Relaxed structures: BaSnF4

Sheets with different numbers of (001) layers were taken from layered BaSnF4, stacked as in the bulk. Indices refer to the conventional cell of the ordered crystal (P4/nmm). Each sheet stands free in vacuum, and its atoms and in-plane lattice relaxed.

BaSnF4 (P4/nmm), relaxed in PBEsol+D3(BJ) (SIESTA):
{"group": "P4/nmm", "origin": 2, "cell": {"a": 4.35, "c": 10.339}, "sites": [["Ba", "2c", 0.25, 0.25, 0.6382], ["F", "2b", 0.25, 0.75, 0.5], ["F", "2c", 0.25, 0.25, 0.3133], ["F", "4f", 0.25, 0.75, 0.174], ["Sn", "2c", 0.25, 0.25, 0.1092]]}

A sheet of BaSnF4 (P4/nmm), 1 layer, unstable to distortion according to a learned potential, relaxed in PBEsol+D3(BJ) (SIESTA):
12
Lattice="4.3423 0 0 0 4.3423 0 0 0 21.2187" pbc="T T F"
Sn 0 2.171 6.533
F 0 0 7.202
F 2.171 2.171 7.202
F 0 2.171 8.649
Ba 2.171 0 9.169
F 0 0 10.609
F 2.171 2.171 10.609
Ba 0 2.171 12.05
F 2.171 0 12.57
F 0 0 14.017
F 2.171 2.171 14.017
Sn 2.171 0 14.686

A sheet of BaSnF4 (P4/nmm), 2 layers, relaxed in PBEsol+D3(BJ) (SIESTA):
24
Lattice="4.3456 0 0 0 4.3456 0 0 0 32.005" pbc="T T F"
Sn 0 2.173 6.745
F 0 0 7.413
F 2.173 2.173 7.413
F 0 2.173 8.86
Ba 2.173 0 9.377
F 0 0 10.812
F 2.173 2.173 10.812
Ba 0 2.173 12.247
F 2.173 0 12.753
F 0 0 14.192
F 2.173 2.173 14.192
Sn 2.173 0 14.864
Sn 0 2.173 17.141
F 0 0 17.813
F 2.173 2.173 17.813
F 0 2.173 19.252
Ba 2.173 0 19.758
F 0 0 21.193
F 2.173 2.173 21.193
Ba 0 2.173 22.628
F 2.173 0 23.145
F 0 0 24.592
F 2.173 2.173 24.592
Sn 2.173 0 25.26
